Relaxed structures: La2TiZnAs2O2

A uniaxial stress strained La2TiZnAs2O2 along [100]. Positive strain is tensile. The atoms and the rest of the lattice relaxed, so that the only stress is the imposed one.

La2TiZnAs2O2 (P-4m2), -1.5% uniaxial strain along [100], relaxed in r2SCAN:
{"group": "Pmm2", "cell": {"a": 4.023, "b": 4.098, "c": 9.288}, "sites": [["As", "1b", 0, 0.5, 0.8327], ["As", "1c", 0.5, 0, 0.1676], ["La", "1b", 0, 0.5, 0.3678], ["La", "1c", 0.5, 0, 0.6321], ["O", "1a", 0, 0, 0.4988], ["O", "1d", 0.5, 0.5, 0.5012], ["Ti", "1a", 0, 0, 0.9987], ["Zn", "1d", 0.5, 0.5, 0.0011]]}

La2TiZnAs2O2 (P-4m2), -1.5% uniaxial strain along [100], relaxed in PBEsol:
{"group": "Pmm2", "cell": {"a": 3.979, "b": 4.053, "c": 9.165}, "sites": [["As", "1b", 0, 0.5, 0.8296], ["As", "1c", 0.5, 0, 0.1708], ["La", "1b", 0, 0.5, 0.3664], ["La", "1c", 0.5, 0, 0.6333], ["O", "1a", 0, 0, 0.4985], ["O", "1d", 0.5, 0.5, 0.5014], ["Ti", "1a", 0, 0, 0.9985], ["Zn", "1d", 0.5, 0.5, 0.0015]]}

La2TiZnAs2O2 (P-4m2), -1.5% uniaxial strain along [100], relaxed in HSE06:
{"group": "Pmm2", "cell": {"a": 4.022, "b": 4.1, "c": 9.241}, "sites": [["As", "1b", 0, 0.5, 0.8321], ["As", "1c", 0.5, 0, 0.1677], ["La", "1b", 0, 0.5, 0.3689], ["La", "1c", 0.5, 0, 0.6316], ["O", "1a", 0, 0, 0.499], ["O", "1d", 0.5, 0.5, 0.5012], ["Ti", "1a", 0, 0, 0.9987], ["Zn", "1d", 0.5, 0.5, 0.0009]]}

La2TiZnAs2O2 (P-4m2), -0.75% uniaxial strain along [100], relaxed in r2SCAN:
{"group": "Pmm2", "cell": {"a": 4.053, "b": 4.091, "c": 9.263}, "sites": [["As", "1b", 0, 0.5, 0.8326], ["As", "1c", 0.5, 0, 0.1675], ["La", "1b", 0, 0.5, 0.3681], ["La", "1c", 0.5, 0, 0.6319], ["O", "1a", 0, 0, 0.4994], ["O", "1d", 0.5, 0.5, 0.5006], ["Ti", "1a", 0, 0, 0.9994], ["Zn", "1d", 0.5, 0.5, 0.0005]]}

La2TiZnAs2O2 (P-4m2), -0.75% uniaxial strain along [100], relaxed in PBEsol:
{"group": "Pmm2", "cell": {"a": 4.009, "b": 4.046, "c": 9.139}, "sites": [["As", "1b", 0, 0.5, 0.8294], ["As", "1c", 0.5, 0, 0.1708], ["La", "1b", 0, 0.5, 0.3668], ["La", "1c", 0.5, 0, 0.6331], ["O", "1a", 0, 0, 0.4993], ["O", "1d", 0.5, 0.5, 0.5007], ["Ti", "1a", 0, 0, 0.9993], ["Zn", "1d", 0.5, 0.5, 0.0007]]}

La2TiZnAs2O2 (P-4m2), -0.75% uniaxial strain along [100], relaxed in HSE06:
{"group": "Pmm2", "cell": {"a": 4.053, "b": 4.092, "c": 9.219}, "sites": [["As", "1b", 0, 0.5, 0.8321], ["As", "1c", 0.5, 0, 0.1677], ["La", "1b", 0, 0.5, 0.369], ["La", "1c", 0.5, 0, 0.6313], ["O", "1a", 0, 0, 0.4995], ["O", "1d", 0.5, 0.5, 0.5006], ["Ti", "1a", 0, 0, 0.9993], ["Zn", "1d", 0.5, 0.5, 0.0004]]}

La2TiZnAs2O2 (P-4m2), +0.75% uniaxial strain along [100], relaxed in r2SCAN:
{"group": "Pmm2", "cell": {"a": 4.077, "b": 4.115, "c": 9.214}, "sites": [["As", "1b", 0, 0.5, 0.8326], ["As", "1c", 0.5, 0, 0.1675], ["La", "1b", 0, 0.5, 0.3686], ["La", "1c", 0.5, 0, 0.6314], ["O", "1a", 0, 0, 0.4995], ["O", "1d", 0.5, 0.5, 0.5005], ["Ti", "1a", 0, 0, 0.9994], ["Zn", "1d", 0.5, 0.5, 0.0005]]}

La2TiZnAs2O2 (P-4m2), +0.75% uniaxial strain along [100], relaxed in PBEsol:
{"group": "Pmm2", "cell": {"a": 4.033, "b": 4.07, "c": 9.087}, "sites": [["As", "1b", 0, 0.5, 0.8293], ["As", "1c", 0.5, 0, 0.1709], ["La", "1b", 0, 0.5, 0.3673], ["La", "1c", 0.5, 0, 0.6326], ["O", "1a", 0, 0, 0.4993], ["O", "1d", 0.5, 0.5, 0.5006], ["Ti", "1a", 0, 0, 0.9993], ["Zn", "1d", 0.5, 0.5, 0.0007]]}

La2TiZnAs2O2 (P-4m2), +0.75% uniaxial strain along [100], relaxed in HSE06:
{"group": "Pmm2", "cell": {"a": 4.076, "b": 4.114, "c": 9.176}, "sites": [["As", "1b", 0, 0.5, 0.8321], ["As", "1c", 0.5, 0, 0.1677], ["La", "1b", 0, 0.5, 0.3695], ["La", "1c", 0.5, 0, 0.6308], ["O", "1a", 0, 0, 0.4996], ["O", "1d", 0.5, 0.5, 0.5005], ["Ti", "1a", 0, 0, 0.9994], ["Zn", "1d", 0.5, 0.5, 0.0004]]}

La2TiZnAs2O2 (P-4m2), +1.5% uniaxial strain along [100], relaxed in r2SCAN:
{"group": "Pmm2", "cell": {"a": 4.071, "b": 4.145, "c": 9.19}, "sites": [["As", "1b", 0, 0.5, 0.8327], ["As", "1c", 0.5, 0, 0.1676], ["La", "1b", 0, 0.5, 0.3689], ["La", "1c", 0.5, 0, 0.6311], ["O", "1a", 0, 0, 0.499], ["O", "1d", 0.5, 0.5, 0.501], ["Ti", "1a", 0, 0, 0.9988], ["Zn", "1d", 0.5, 0.5, 0.0009]]}

La2TiZnAs2O2 (P-4m2), +1.5% uniaxial strain along [100], relaxed in PBEsol:
{"group": "Pmm2", "cell": {"a": 4.027, "b": 4.1, "c": 9.061}, "sites": [["As", "1b", 0, 0.5, 0.8294], ["As", "1c", 0.5, 0, 0.171], ["La", "1b", 0, 0.5, 0.3675], ["La", "1c", 0.5, 0, 0.6323], ["O", "1a", 0, 0, 0.4987], ["O", "1d", 0.5, 0.5, 0.5012], ["Ti", "1a", 0, 0, 0.9986], ["Zn", "1d", 0.5, 0.5, 0.0013]]}

La2TiZnAs2O2 (P-4m2), +1.5% uniaxial strain along [100], relaxed in HSE06:
{"group": "Pmm2", "cell": {"a": 4.068, "b": 4.145, "c": 9.154}, "sites": [["As", "1b", 0, 0.5, 0.8321], ["As", "1c", 0.5, 0, 0.1677], ["La", "1b", 0, 0.5, 0.3699], ["La", "1c", 0.5, 0, 0.6306], ["O", "1a", 0, 0, 0.4992], ["O", "1d", 0.5, 0.5, 0.501], ["Ti", "1a", 0, 0, 0.9988], ["Zn", "1d", 0.5, 0.5, 0.0008]]}

La2TiZnAs2O2 (P-4m2), +1.5% uniaxial strain along [100], other dimensions held, relaxed in r2SCAN:
{"group": "Pmm2", "cell": {"a": 4.084, "b": 4.145, "c": 9.238}, "sites": [["As", "1b", 0, 0.5, 0.8333], ["As", "1c", 0.5, 0, 0.167], ["La", "1b", 0, 0.5, 0.3695], ["La", "1c", 0.5, 0, 0.6306], ["O", "1a", 0, 0, 0.4992], ["O", "1d", 0.5, 0.5, 0.5008], ["Ti", "1a", 0, 0, 0.999], ["Zn", "1d", 0.5, 0.5, 0.0007]]}

La2TiZnAs2O2 (P-4m2), +1.5% uniaxial strain along [100], other dimensions held, relaxed in PBEsol:
{"group": "Pmm2", "cell": {"a": 4.039, "b": 4.1, "c": 9.113}, "sites": [["As", "1b", 0, 0.5, 0.83], ["As", "1c", 0.5, 0, 0.1703], ["La", "1b", 0, 0.5, 0.3681], ["La", "1c", 0.5, 0, 0.6318], ["O", "1a", 0, 0, 0.499], ["O", "1d", 0.5, 0.5, 0.501], ["Ti", "1a", 0, 0, 0.9988], ["Zn", "1d", 0.5, 0.5, 0.001]]}

La2TiZnAs2O2 (P-4m2), +1.5% uniaxial strain along [100], other dimensions held, relaxed in HSE06:
{"group": "Pmm2", "cell": {"a": 4.083, "b": 4.145, "c": 9.198}, "sites": [["As", "1b", 0, 0.5, 0.8327], ["As", "1c", 0.5, 0, 0.1671], ["La", "1b", 0, 0.5, 0.3704], ["La", "1c", 0.5, 0, 0.63], ["O", "1a", 0, 0, 0.4994], ["O", "1d", 0.5, 0.5, 0.5008], ["Ti", "1a", 0, 0, 0.999], ["Zn", "1d", 0.5, 0.5, 0.0006]]}
